Relaxed structures: Sr2MgWO6

In Sr2MgWO6 at 10 GPa, every Mg atom was replaced by Ni, Cu or Cd. Each began in the structure of Sr2MgWO6, and the atoms and the lattice relaxed at 10 GPa within its symmetry.

Sr2MgWO6 (I4/m), at 10 GPa, relaxed in LAK (VASP):
{"group": "I4/m", "cell": {"a": 5.493, "c": 7.869}, "sites": [["Mg", "2a", 0, 0, 0], ["O", "4e", 0, 0, 0.2562], ["O", "8h", 0.2105, 0.7226, 0.5], ["Sr", "4d", 0, 0.5, 0.25], ["W", "2b", 0, 0, 0.5]]}

Sr2NiWO6 (I4/m), at 10 GPa, spin-polarized, relaxed in PBE (VASP):
{"group": "I4/m", "cell": {"a": 5.475, "c": 7.884}, "sites": [["Ni", "2a", 0, 0, 0], ["O", "4e", 0, 0, 0.256], ["O", "8h", 0.2042, 0.7155, 0.5], ["Sr", "4d", 0, 0.5, 0.25], ["W", "2b", 0, 0, 0.5]]}

Sr2CuWO6 (I4/m), at 10 GPa, spin-polarized, relaxed in PBE (VASP):
{"group": "I4/m", "cell": {"a": 5.382, "c": 8.27}, "sites": [["Cu", "2a", 0, 0, 0], ["O", "4e", 0, 0, 0.267], ["O", "8h", 0.1943, 0.7015, 0.5], ["Sr", "4d", 0, 0.5, 0.25], ["W", "2b", 0, 0, 0.5]]}

Sr2CdWO6 (I4/m), at 10 GPa, relaxed in PBE (VASP):
{"group": "I4/m", "cell": {"a": 5.633, "c": 8.295}, "sites": [["Cd", "2a", 0, 0, 0], ["O", "4e", 0, 0, 0.2679], ["O", "8h", 0.1598, 0.7, 0.5], ["Sr", "4d", 0, 0.5, 0.25], ["W", "2b", 0, 0, 0.5]]}

Sr2CdWO6 (I4/m), at 10 GPa, relaxed in LAK (VASP):
{"group": "I4/m", "cell": {"a": 5.637, "c": 8.312}, "sites": [["Cd", "2a", 0, 0, 0], ["O", "4e", 0, 0, 0.2684], ["O", "8h", 0.1608, 0.7019, 0.5], ["Sr", "4d", 0, 0.5, 0.25], ["W", "2b", 0, 0, 0.5]]}
